Relaxed structures: YScTe

Films of YScTe with (100) faces were cut to different thicknesses. Each has the bulk's composition, and bare surfaces. Indices refer to the conventional cell of the ordered crystal (P4/nmm). The in-plane lattice was held at the bulk's, and all atoms relaxed.

The (100) surface of YScTe (P4/nmm), 6.3 Å film, relaxed in r2SCAN:
9
Lattice="4.2443 0 0 0 8.3572 0 0 0 17.1936" pbc="T T F"
Sc 0 0.111 6.338
Te 2.122 6.158 6.42
Y 2.122 2.93 6.518
Te 0 2.164 8.597
Y 0 5.376 8.597
Sc 2.122 8.342 8.597
Y 2.122 2.93 10.676
Te 2.122 6.158 10.774
Sc 0 0.111 10.856

The (100) surface of YScTe (P4/nmm), 6.3 Å film, relaxed in PBEsol:
9
Lattice="4.1934 0 0 0 8.2313 0 0 0 17.1936" pbc="T T F"
Sc 0 0.101 6.362
Te 2.097 6.077 6.448
Y 2.097 2.905 6.563
Te 0 2.103 8.597
Y 0 5.277 8.597
Sc 2.097 8.216 8.597
Y 2.097 2.905 10.631
Te 2.097 6.077 10.746
Sc 0 0.101 10.831

The (100) surface of YScTe (P4/nmm), 8.4 Å film, relaxed in r2SCAN:
12
Lattice="4.2443 0 0 0 8.3572 0 0 0 19.2905" pbc="T T F"
Sc 0 0.147 6.319
Te 2.122 6.198 6.341
Y 2.122 2.949 6.525
Sc 2.122 0.006 8.526
Y 0 5.38 8.518
Te 0 2.198 8.656
Te 2.122 6.159 10.634
Y 2.122 2.978 10.773
Sc 0 8.351 10.765
Y 0 5.408 12.766
Te 0 2.159 12.95
Sc 2.122 8.21 12.972

The (100) surface of YScTe (P4/nmm), 8.4 Å film, relaxed in PBEsol:
12
Lattice="4.1934 0 0 0 8.2313 0 0 0 19.2905" pbc="T T F"
Sc 0 0.158 6.358
Te 2.097 6.129 6.38
Y 2.097 2.94 6.59
Sc 2.097 0.01 8.536
Y 0 5.296 8.524
Te 0 2.15 8.671
Te 2.097 6.081 10.62
Y 2.097 2.935 10.766
Sc 0 8.221 10.754
Y 0 5.291 12.701
Te 0 2.102 12.91
Sc 2.097 8.073 12.933

The (100) surface of YScTe (P4/nmm), 10.5 Å film, relaxed in r2SCAN:
15
Lattice="4.2443 0 0 0 8.3572 0 0 0 21.3873" pbc="T T F"
Sc 0 0.145 6.296
Te 2.122 6.177 6.345
Y 2.122 2.952 6.504
Y 0 5.359 8.515
Sc 2.122 8.324 8.502
Te 0 2.154 8.602
Y 2.122 2.997 10.694
Te 2.122 6.154 10.694
Sc 0 8.336 10.694
Te 0 2.154 12.785
Y 0 5.359 12.873
Sc 2.122 8.324 12.885
Y 2.122 2.952 14.883
Te 2.122 6.177 15.042
Sc 0 0.145 15.092

The (100) surface of YScTe (P4/nmm), 10.5 Å film, relaxed in PBEsol:
15
Lattice="4.1934 0 0 0 8.2313 0 0 0 21.3873" pbc="T T F"
Sc 0 0.14 6.351
Te 2.097 6.096 6.397
Y 2.097 2.929 6.576
Y 0 5.271 8.54
Sc 2.097 8.198 8.532
Te 0 2.107 8.629
Y 2.097 2.943 10.694
Te 2.097 6.059 10.694
Sc 0 8.202 10.694
Te 0 2.107 12.759
Y 0 5.271 12.847
Sc 2.097 8.198 12.855
Y 2.097 2.929 14.811
Sc 0 0.14 15.037
Te 2.097 6.096 14.99

The (100) surface of YScTe (P4/nmm), 12.6 Å film, relaxed in r2SCAN:
18
Lattice="4.2443 0 0 0 8.3572 0 0 0 23.4841" pbc="T T F"
Sc 0 0.181 6.274
Te 2.122 6.215 6.323
Y 2.122 2.982 6.496
Sc 2.122 0.011 8.479
Y 0 5.381 8.486
Te 0 2.195 8.599
Te 2.122 6.193 10.644
Sc 0 0.019 10.671
Y 2.122 3.019 10.689
Te 0 2.164 12.84
Y 0 5.339 12.795
Sc 2.122 8.338 12.813
Te 2.122 6.162 14.885
Y 2.122 2.976 14.998
Sc 0 8.347 15.005
Y 0 5.375 16.988
Te 0 2.143 17.161
Sc 2.122 8.176 17.21

The (100) surface of YScTe (P4/nmm), 12.6 Å film, relaxed in PBEsol:
18
Lattice="4.1934 0 0 0 8.2313 0 0 0 23.4841" pbc="T T F"
Sc 0 0.186 6.343
Te 2.097 6.143 6.388
Y 2.097 2.967 6.581
Sc 2.097 0.019 8.524
Y 0 5.306 8.525
Te 0 2.16 8.637
Sc 0 0.014 10.688
Y 2.097 2.97 10.707
Te 2.097 6.101 10.658
Te 0 2.13 12.826
Y 0 5.261 12.777
Sc 2.097 8.217 12.796
Te 2.097 6.072 14.847
Y 2.097 2.926 14.959
Sc 0 8.212 14.96
Y 0 5.264 16.903
Te 0 2.088 17.096
Sc 2.097 8.046 17.141
